Relaxed structures: CoNi

Films of CoNi with (001) faces were cut to different thicknesses. Each has the bulk's composition, and bare surfaces. Indices refer to the conventional cell of the ordered crystal (C2/m). On the hexagonal axes of the simpler crystal in which Co and Ni aren't told apart, (001) is of the type {10-11}. The in-plane lattice was held at the bulk's, and all atoms relaxed.

CoNi (C2/m), spin-polarized, relaxed in PBEsol (VASP):
{"group": "C2/m", "cell": {"a": 9.009, "b": 2.442, "c": 4.271, "beta": 118.02}, "sites": [["Co", "4i", 0.1257, 0, 0.2912], ["Ni", "4i", 0.1238, 0.5, 0.7905]]}

The (001) surface of CoNi (C2/m), 3.8 Å film, spin-polarized, relaxed in PBEsol (VASP):
4
Lattice="2.4419 0 0 -1.2209 4.5046 0 0 0 15.1912" pbc="T T F"
Ni 0 2.967 6.552
Co 0 0.547 6.845
Co 1.221 1.95 8.347
Ni 0 4.035 8.639

The (001) surface of CoNi (C2/m), 7.5 Å film, spin-polarized, relaxed in PBEsol (VASP):
8
Lattice="2.4419 0 0 -1.2209 4.5046 0 0 0 18.9616" pbc="T T F"
Ni 0 2.975 6.555
Co 0 0.56 6.828
Co 1.221 1.948 8.371
Ni 0 4.038 8.687
Ni 0 0.958 10.275
Co 1.221 3.048 10.59
Co 0 4.436 12.134
Ni 0 2.021 12.406

The (001) surface of CoNi (C2/m), 11.3 Å film, spin-polarized, relaxed in PBEsol (VASP):
12
Lattice="2.4419 0 0 -1.2209 4.5046 0 0 0 22.732" pbc="T T F"
Ni 0 2.968 6.553
Co 0 0.553 6.827
Co 1.221 1.948 8.368
Ni 0 4.037 8.688
Ni 0 0.965 10.269
Co 1.221 3.046 10.58
Co 0 4.447 12.152
Ni 0 2.024 12.463
Ni 1.221 3.456 14.044
Co 1.221 1.04 14.364
Co 0 2.436 15.905
Ni 0 0.021 16.179

The (001) surface of CoNi (C2/m), 15.1 Å film, spin-polarized, relaxed in PBEsol (VASP):
16
Lattice="2.4419 0 0 -1.2209 4.5046 0 0 0 26.5023" pbc="T T F"
Ni 0 2.969 6.551
Co 0 0.554 6.823
Co 1.221 1.948 8.366
Ni 0 4.037 8.686
Ni 0 0.965 10.269
Co 1.221 3.046 10.575
Co 0 4.448 12.151
Ni 0 2.026 12.461
Ni 1.221 3.46 14.041
Co 1.221 1.039 14.351
Co 0 2.44 15.927
Ni 0 0.017 16.233
Ni 1.221 1.449 17.817
Co 0 3.539 18.137
Co 0 0.428 19.68
Ni 1.221 2.517 19.951
